Relaxed structures: V3Cr5

In V3Cr5, one Cr atom in 20 (next to 8 Cr) was replaced by Co or Ni. All runs used one cell of 32 atoms, in which the atoms and the lattice relaxed.

V3Cr5 (Im-3m), relaxed in HSE06:
{"group": "Im-3m", "cell": {"a": 5.719}, "sites": [["Cr", "2a", 0, 0, 0], ["Cr", "8c", 0.25, 0.25, 0.25], ["V", "6b", 0, 0, 0.5]]}

Co substituting for Cr (next to 8 Cr) in V3Cr5 (Im-3m), 1 in 20, relaxed in r2SCAN:
{"group": "Fm-3m", "cell": {"a": 11.498}, "sites": [["Co", "4a", 0, 0, 0], ["Cr", "4b", 0, 0, 0.5], ["Cr", "8c", 0.25, 0.25, 0.25], ["Cr", "32f", 0.1251, 0.1251, 0.3749], ["Cr", "32f", 0.1257, 0.1257, 0.1257], ["V", "24d", 0, 0.25, 0.25], ["V", "24e", 0, 0, 0.2488]]}

Co substituting for Cr (next to 8 Cr) in V3Cr5 (Im-3m), 1 in 20, relaxed in PBEsol:
{"group": "Fm-3m", "cell": {"a": 11.431}, "sites": [["Co", "4a", 0, 0, 0], ["Cr", "4b", 0, 0, 0.5], ["Cr", "8c", 0.25, 0.25, 0.25], ["Cr", "32f", 0.1251, 0.1251, 0.3749], ["Cr", "32f", 0.1258, 0.1258, 0.1258], ["V", "24d", 0, 0.25, 0.25], ["V", "24e", 0, 0, 0.2487]]}

Co substituting for Cr (next to 8 Cr) in V3Cr5 (Im-3m), 1 in 20, relaxed in HSE06:
{"group": "Fm-3m", "cell": {"a": 11.427}, "sites": [["Co", "4a", 0, 0, 0], ["Cr", "4b", 0, 0, 0.5], ["Cr", "8c", 0.25, 0.25, 0.25], ["Cr", "32f", 0.1251, 0.1251, 0.3749], ["Cr", "32f", 0.1255, 0.1255, 0.1255], ["V", "24d", 0, 0.25, 0.25], ["V", "24e", 0, 0, 0.2492]]}

Ni substituting for Cr (next to 8 Cr) in V3Cr5 (Im-3m), 1 in 20, relaxed in r2SCAN:
{"group": "Fm-3m", "cell": {"a": 11.505}, "sites": [["Cr", "4b", 0, 0, 0.5], ["Cr", "8c", 0.25, 0.25, 0.25], ["Cr", "32f", 0.1249, 0.1249, 0.3751], ["Cr", "32f", 0.1264, 0.1264, 0.1264], ["Ni", "4a", 0, 0, 0], ["V", "24d", 0, 0.25, 0.25], ["V", "24e", 0, 0, 0.2484]]}

Ni substituting for Cr (next to 8 Cr) in V3Cr5 (Im-3m), 1 in 20, relaxed in PBEsol:
{"group": "Fm-3m", "cell": {"a": 11.438}, "sites": [["Cr", "4b", 0, 0, 0.5], ["Cr", "8c", 0.25, 0.25, 0.25], ["Cr", "32f", 0.1249, 0.1249, 0.3751], ["Cr", "32f", 0.1265, 0.1265, 0.1265], ["Ni", "4a", 0, 0, 0], ["V", "24d", 0, 0.25, 0.25], ["V", "24e", 0, 0, 0.2483]]}

Ni substituting for Cr (next to 8 Cr) in V3Cr5 (Im-3m), 1 in 20, relaxed in HSE06:
{"group": "Fm-3m", "cell": {"a": 11.434}, "sites": [["Cr", "4b", 0, 0, 0.5], ["Cr", "8c", 0.25, 0.25, 0.25], ["Cr", "32f", 0.125, 0.125, 0.375], ["Cr", "32f", 0.1263, 0.1263, 0.1263], ["Ni", "4a", 0, 0, 0], ["V", "24d", 0, 0.25, 0.25], ["V", "24e", 0, 0, 0.2487]]}
